Crystal record: CaFeGa (P-3m1)

The starting structure is that of LaZnSn (P63/mmc), with Zn replaced by Fe, La replaced by Ca, and Sn replaced by Ga.

VASP relaxed the atoms and the lattice in PBE, with PBE PAW potentials (Ca_pv, Fe_pv, Ga_d), a 520 eV cutoff, Gaussian smearing of 0.1 eV and 7×7×1 k-points along the computed cell's own vectors. The spins are collinear and spin–orbit coupling is left out, so no moment has an orbital part. An atom's moment is the part within a sphere round it, so the atoms' moments needn't add up to the cell's. In a test, such moments on V to Ni lay typically 0.2 to 0.4 μB from measured ordered moments. In a test, a search of spin orders like the one below ended with antiparallel spins for three in four known antiferromagnets, and with parallel ones for seven in eight ferromagnets.

Computing times, on virtual CPUs of a shared server
Method | k-points | Work | Runs | Total CPU time
PBE (VASP) | 7×7×1 | 1 cell of 24 atoms, relaxed | 10 | 14 h
A total includes any relaxation, mostly from another method's geometry, and further runs for band edges, spin states, other properties or references, whose cells and meshes can differ.

The atoms moved far, or the cell changed much in shape, as it relaxed. So its bonds may not be those of the starting structure. The PBE formation energy is against the pure elements, each relaxed by the same method, and has no fitted corrections. In a test on known compounds, such values lay typically 0.05 eV per atom from measured enthalpies, and over 0.18 in one case of ten. It doesn't show whether the crystal is stable against other compounds.

The crystal is trigonal (P-3m1). Its 24-atom cell in fractional coordinates:
a, b, c = 4.571, 4.571, 27.625 Å; α, β, γ = 90°, 90°, 120°
Ca 0 0 0.3759
Ca 0 0 0.1241
Ca 0 0 0.25
Ca 0 0 0
Ca 0 0 0.8759
Ca 0 0 0.6241
Ca 0 0 0.75
Ca 0 0 0.5
Fe 0.6667 0.3333 0.4192
Fe 0.6667 0.3333 0.3357
Fe 0.3333 0.6667 0.0808
Fe 0.3333 0.6667 0.1643
Fe 0.6667 0.3333 0.9192
Fe 0.6667 0.3333 0.8357
Fe 0.3333 0.6667 0.5808
Fe 0.3333 0.6667 0.6643
Ga 0.6667 0.3333 0.0695
Ga 0.6667 0.3333 0.1788
Ga 0.3333 0.6667 0.4305
Ga 0.3333 0.6667 0.3212
Ga 0.6667 0.3333 0.5695
Ga 0.6667 0.3333 0.6788
Ga 0.3333 0.6667 0.9305
Ga 0.3333 0.6667 0.8212

Spin moments in μB, in the same order of atoms:
PBE: −0.13 −0.13 −0.01 0.00 0.13 0.13 0.01 0.00 2.46 2.46 2.46 2.46 −2.46 −2.46 −2.46 −2.46 −0.04 −0.06 −0.04 −0.06 0.04 0.06 0.04 0.06

Property | Method and value
Net spin moment of the 24-atom cell | PBE gives 0.00 μB
Formation energy | PBE gives 0.014 eV/atom
Volume | PBE gives 20.82 Å³ per atom

In PBE the state given has antiparallel spins that cancel, and no gap or one of under 0.1 eV. Its spins started with sizes of 3 μB on Fe. The cell was doubled to hold this order. The crystal was first relaxed from a start with parallel spins, and two other patterns of signs were then tried at that geometry. The lower lay 7 meV per atom of Fe below the first state, so it was relaxed in its turn and is the one given. The first had parallel spins, with a net moment of 18.54 μB for this cell. So small a difference leaves the true order open. The relaxation kept the symmetry of the atoms and their starting spins. Any distortions of under 0.02 Å were then averaged out. The crystal started in the space group P63/mmc and ended in P-3m1. That change may belong to this one state at 0 K, and need not be seen in a sample.